Relaxed structures: In4PAs3

Biaxial strain was applied to In4PAs3 in the (100) plane. Positive strain is tensile. Indices refer to the conventional cell of the ordered crystal (Cmm2). On the cubic axes of the simpler crystal in which P and As aren't told apart, (100) is of the type {110}. The atoms and the rest of the lattice relaxed, so that the only stress is the imposed one.

In4PAs3 (Cmm2), +1.2% biaxial strain in the (100) plane, relaxed in PBE:
{"group": "Cmm2", "cell": {"a": 8.606, "b": 17.538, "c": 6.2}, "sites": [["As", "4c", 0.25, 0.25, 0.4985], ["As", "4d", 0.2451, 0.5, 0.4984], ["As", "4e", 0, 0.1251, 0.9977], ["In", "2a", 0, 0, 0.7448], ["In", "2b", 0, 0.5, 0.7661], ["In", "4e", 0, 0.2527, 0.756], ["In", "8f", 0.245, 0.375, 0.2473], ["P", "4e", 0, 0.3753, 0.9993]]}

In4PAs3 (Cmm2), +2.4% biaxial strain in the (100) plane, relaxed in PBE:
{"group": "Cmm2", "cell": {"a": 8.547, "b": 17.746, "c": 6.273}, "sites": [["As", "4c", 0.25, 0.25, 0.4973], ["As", "4d", 0.2451, 0.5, 0.4972], ["As", "4e", 0, 0.1252, 0.9963], ["In", "2a", 0, 0, 0.7462], ["In", "2b", 0, 0.5, 0.7671], ["In", "4e", 0, 0.2528, 0.7572], ["In", "8f", 0.2452, 0.375, 0.2485], ["P", "4e", 0, 0.3754, 0.9985]]}

In4PAs3 (Cmm2), +3.6% biaxial strain in the (100) plane, relaxed in PBE:
{"group": "Cmm2", "cell": {"a": 8.496, "b": 17.954, "c": 6.347}, "sites": [["As", "4c", 0.25, 0.25, 0.4963], ["As", "4d", 0.245, 0.5, 0.4962], ["As", "4e", 0, 0.1253, 0.9951], ["In", "2a", 0, 0, 0.7473], ["In", "2b", 0, 0.5, 0.7678], ["In", "4e", 0, 0.2529, 0.7581], ["In", "8f", 0.2453, 0.375, 0.2495], ["P", "4e", 0, 0.3754, 0.9978]]}

In4PAs3 (Cmm2), +3.6% biaxial strain in the (100) plane, other dimensions held, relaxed in PBE:
{"group": "Cmm2", "cell": {"a": 8.679, "b": 17.954, "c": 6.347}, "sites": [["As", "4c", 0.25, 0.25, 0.4978], ["As", "4d", 0.2454, 0.5, 0.4978], ["As", "4e", 0, 0.1253, 0.9969], ["In", "2a", 0, 0, 0.7461], ["In", "2b", 0, 0.5, 0.766], ["In", "4e", 0, 0.2528, 0.7566], ["In", "8f", 0.245, 0.375, 0.248], ["P", "4e", 0, 0.3754, 0.999]]}
